Relaxed structures: MgCdZnO3

In MgCdZnO3, one Zn atom in 4 was replaced by Li, Cu or In. All runs used one cell of 24 atoms, in which the atoms and the lattice relaxed.

Li substituting for Zn in MgCdZnO3 (P3m1), 1 in 4, spin-polarized, relaxed in PBE:
{"group": "P3m1", "cell": {"a": 6.262, "c": 7.746}, "sites": [["Cd", "1b", "1/3", "2/3", 0.6689], ["Cd", "3d", 0.3304, 0.1652, 0.6654], ["Li", "1a", 0, 0, 0.325], ["Mg", "1c", "2/3", "1/3", 0.0107], ["Mg", "3d", 0.165, 0.33, 0.0144], ["O", "1a", 0, 0, 0.8639], ["O", "1b", "1/3", "2/3", 0.1609], ["O", "1c", "2/3", "1/3", 0.4773], ["O", "3d", 0.1695, 0.339, 0.4759], ["O", "3d", 0.3412, 0.1706, 0.1614], ["O", "3d", 0.5004, 0.0009, 0.8601], ["Zn", "3d", 0.5008, 0.0017, 0.3206]]}

Cu substituting for Zn in MgCdZnO3 (P3m1), 1 in 4, spin-polarized, relaxed in PBE:
24
Lattice="6.3473 0.103 -0.108 -3.0845 5.3424 0 -0.134 -0.0774 7.8033" pbc="T T T"
Mg 0.028 0.029 0.107
Mg 3.21 0.103 0.057
Mg -1.507 2.705 0.083
Mg 1.683 2.748 0.057
O 3.35 1.947 1.15
O 1.71 4.562 1.183
O 0.131 1.823 1.257
O -1.452 4.564 1.257
Cu 1.502 0.88 2.479
Zn 4.638 0.91 2.463
Zn -0.076 3.531 2.512
Zn 3.096 3.581 2.463
O 2.956 0.012 3.629
O 1.477 2.574 3.629
O 4.682 2.716 3.623
O 2.96 5.283 3.709
Cd -0.088 1.716 5.204
Cd 3.095 1.8 5.163
Cd -1.654 4.428 5.204
Cd 1.492 4.436 5.195
O 4.689 0.938 6.641
O 3.146 3.611 6.641
O 1.519 0.89 6.692
O -0.039 3.552 6.702

In substituting for Zn in MgCdZnO3 (P3m1), 1 in 4, relaxed in PBE:
{"group": "P3m1", "cell": {"a": 6.335, "c": 7.945}, "sites": [["Cd", "1b", "1/3", "2/3", 0.6712], ["Cd", "3d", 0.3375, 0.1688, 0.6726], ["In", "1a", 0, 0, 0.3231], ["Mg", "1c", "2/3", "1/3", 0.0098], ["Mg", "3d", 0.1688, 0.3377, 0.0047], ["O", "1a", 0, 0, 0.8625], ["O", "1b", "1/3", "2/3", 0.1626], ["O", "1c", "2/3", "1/3", 0.4683], ["O", "3d", 0.1685, 0.337, 0.4748], ["O", "3d", 0.332, 0.166, 0.1592], ["O", "3d", 0.5001, 0.0002, 0.8657], ["Zn", "3d", 0.0013, 0.5006, 0.3238]]}
